Relaxed structures: CoPd2NiGe4

The amount of Ga in CoPd2NiGe4 was varied, by putting it in place of one Ge atom (site 1 of 4) in cells of 32, 16 and 8 atoms. In each cell the atoms and the lattice relaxed.

CoPd2NiGe4 (Pm), relaxed in PBE (GPAW):
{"group": "Pm", "cell": {"a": 5.636, "b": 3.467, "c": 6.161, "beta": 90.12}, "sites": [["Co", "1a", 0.5014, 0, 0.6921], ["Ge", "1a", 0.1807, 0, 0.4214], ["Ge", "1a", 0.692, 0, 0.0741], ["Ge", "1b", 0.3275, 0.5, 0.9135], ["Ge", "1b", 0.7955, 0.5, 0.5853], ["Ni", "1b", 0.0003, 0.5, 0.1941], ["Pd", "1a", 0.0106, 0, 0.8115], ["Pd", "1b", 0.4919, 0.5, 0.3079]]}

CoPd2NiGe4 (Pm), relaxed in r2SCAN (our DFT code):
{"group": "Pm", "cell": {"a": 5.558, "b": 3.445, "c": 6.112, "beta": 90.12}, "sites": [["Co", "1a", 0.5015, 0, 0.6932], ["Ge", "1a", 0.1809, 0, 0.422], ["Ge", "1a", 0.6907, 0, 0.0729], ["Ge", "1b", 0.328, 0.5, 0.9139], ["Ge", "1b", 0.7965, 0.5, 0.5841], ["Ni", "1b", 0, 0.5, 0.1961], ["Pd", "1a", 0.0101, 0, 0.8107], ["Pd", "1b", 0.4922, 0.5, 0.3072]]}

Ga substituting for Ge (site 1 of 4) in CoPd2NiGe4 (Pm), 6.25% Ga, relaxed in LDA (our DFT code):
32
Lattice="-6.0144 0 5.5182 -6.0396 0 -5.5143 -0.0126 -6.7363 -5.5162" pbc="T T T"
Ge -6.561 -5.053 -7.33
Pd -7.169 -3.362 -5.586
Ni -4.876 -5.033 -5.531
Ni -4.876 -1.685 -5.504
Ge -8.511 -5.062 -4.369
Ge -2.528 -5.049 -4.388
Ge -8.555 -1.688 -4.386
Ge -5.595 -3.392 -3.821
Ge -5.581 0 -3.823
Co -7.89 -3.367 -2.766
Co -1.863 -3.369 -2.768
Co -7.896 0 -2.774
Pd -10.206 -5.03 -2.716
Pd -4.167 -5.042 -2.686
Pd -10.194 -1.695 -2.684
Pd -4.179 -1.707 -2.718
Ge -6.544 -5.074 -1.821
Ge -6.549 -1.683 -1.814
Ge -0.517 -1.662 -1.822
Ge -9.505 -3.368 -0.98
Ge -3.478 -3.368 -0.982
Ge -9.514 0 -0.989
Ge -3.518 0 -0.992
Pd -7.157 -3.374 -0.07
Pd -7.156 0 -0.07
Pd -1.149 0 -0.052
Ni -4.863 -5.052 0.012
Ni -4.864 -1.703 -0.014
Ge -8.498 -1.674 1.147
Ge -5.582 -3.344 1.695
Ga -5.556 0 1.692
Co -7.917 0 2.779

Ga substituting for Ge (site 1 of 4) in CoPd2NiGe4 (Pm), 12.5% Ga, relaxed in LDA (our DFT code):
16
Lattice="0.0115 3.3418 5.5241 -0.0115 3.3418 -5.5241 -6.0573 3.3418 0.0032" pbc="T T T"
Ge -2.522 5.041 -4.376
Ge -5.63 6.684 -3.829
Co -1.879 3.342 -2.781
Pd -4.195 5.035 -2.703
Ge -0.508 1.652 -1.828
Ge -0.508 5.031 -1.828
Ge -3.482 3.342 -1.017
Ge -3.522 6.684 -0.954
Pd -1.129 3.342 -0.085
Ni -4.884 4.969 -0.008
Pd -1.165 6.684 -0.048
Ni -4.884 8.398 -0.008
Ge -2.511 4.984 1.148
Ga -5.591 6.684 1.686
Co -1.888 3.342 2.789
Pd -4.184 4.991 2.821

Ga substituting for Ge (site 1 of 4) in CoPd2NiGe4 (Pm), 25% Ga, relaxed in LDA (our DFT code):
8
Lattice="0 -3.3068 0 0.0095 0 5.5275 -6.102 0 0.0055" pbc="T T T"
Ge -2.542 -1.653 1.158
Ga -5.652 0 1.686
Pd -4.213 -1.653 2.831
Co -1.901 0 2.781
Ge -0.479 -1.653 3.687
Ge -3.51 0 4.547
Ni -4.905 -1.653 5.507
Pd -1.158 0 5.463

Ga substituting for Ge (site 1 of 4) in CoPd2NiGe4 (Pm), 25% Ga, relaxed in PBE (GPAW):
8
Lattice="0 -3.3839 0 0.0067 0 5.6656 -6.2596 0 0.0089" pbc="T T T"
Ge -2.615 -1.692 1.189
Ga -5.8 0 1.729
Pd -4.327 -1.692 2.897
Co -1.949 0 2.86
Ge -0.491 -1.692 3.789
Ge -3.599 0 4.655
Ni -5.024 -1.692 5.636
Pd -1.199 0 5.609

Ga substituting for Ge (site 1 of 4) in CoPd2NiGe4 (Pm), 25% Ga, relaxed in r2SCAN (our DFT code):
8
Lattice="0 -3.3628 0 0.0084 0 5.5775 -6.2102 0 0.0069" pbc="T T T"
Ge -2.6 -1.681 1.163
Ga -5.766 0 1.713
Pd -4.296 -1.681 2.847
Co -1.923 0 2.811
Ge -0.486 -1.681 3.723
Ge -3.566 0 4.581
Pd -1.192 0 5.524
Ni -4.97 -1.681 5.552
